Crystal record: HfPb2GeO8 (Pmmm)

HfPb2GeO8 was modelled from HfSn2GeO8 (Pmmm; itself made from SnO2 by substitution) by replacing Sn by Pb.

r2SCAN: meta-GGA DFT (our DFT code), gave the structure
HSE06: hybrid DFT (our DFT code), at the r2SCAN geometry

Computing times, on virtual CPUs of a shared AMD EPYC server
Method | k-points | One run
r2SCAN (our DFT code) | 8×4×4 | 50 s on 1 CPU
r2SCAN+rVV10 (our DFT code) | 8×4×4 | 29 s on 1 CPU
r2SCAN-L (VASP) | 8×4×4 | not given
HSE06 (our DFT code) | 5×2×2 | 44 s on 1 CPU
CAM-B3LYP (our DFT code) | 5×2×2 | 43 s on 1 CPU
One run is the wall time to compute the 12-atom cell from scratch, at fixed geometry with those k-points, plus any analysis of its bands, orbitals and charges, which differs between methods.

Spin-orbit coupling is left out of the properties listed below, though the crystal holds Pb. For the thermal conductivity, force constants were fitted to randomly displaced supercells, with k-meshes of their own, for the phonons' Boltzmann equation with three-phonon, four-phonon and isotope scattering. The crystal is perfect, ordered and at its 0 K volume, and conduction and scattering by electrons are left out. With r2SCAN or PBEsol, half of about 90 measured crystals came within a fifth and nine in ten within a factor of 2, not counting the softest and most anharmonic, for which no value is given. Heat that tunnels between modes is added, by Wigner's formula. Where vibrations are sensitive to thermal motion, as here, PBEsol has typically come out a sixth too low. A random alloy can conduct several times less than an ordered one, and tens of times less if its masses differ widely. A learned potential lacks long-range dipole forces, and is typically 10 to 25% from DFT.

data_HfPb2GeO8
_symmetry_space_group_name_H-M 'Pmmm'
_symmetry_Int_Tables_number 47
_cell_length_a 3.213
_cell_length_b 6.807
_cell_length_c 6.87
_cell_angle_alpha 90
_cell_angle_beta 90
_cell_angle_gamma 90
loop_
_atom_site_label
_atom_site_fract_x
_atom_site_fract_y
_atom_site_fract_z
O1 0.5 0.2989 0.5
O2 0 0 0.3107
O3 0.5 0.217 0
O4 0 0.5 0.1749
Ge1 0.5 0.5 0
Pb1 0 0 0
Pb2 0 0.5 0.5
Hf1 0.5 0 0.5

Property | r2SCAN | HSE06
Band gap (eV) | 0.44 | 1.47
Formation energy (eV/atom) | −1.786 | n/a
Volume per atom (Å³) | 12.52 | n/a
Mean lattice thermal conductivity at 300 K (W/(m K)) | 8.2 | n/a

In r2SCAN the valence edge is mainly O p. CAM-B3LYP typically makes a semiconductor's gap 2.5 eV too wide. The hybrid CAM-B3LYP in our DFT code disagrees on the band gap, giving 4.35 eV. AM05 in the program VASP disagrees on the band gap, giving 0.00 eV.

At 0 K, r2SCAN finds no imaginary vibration at the zone centre.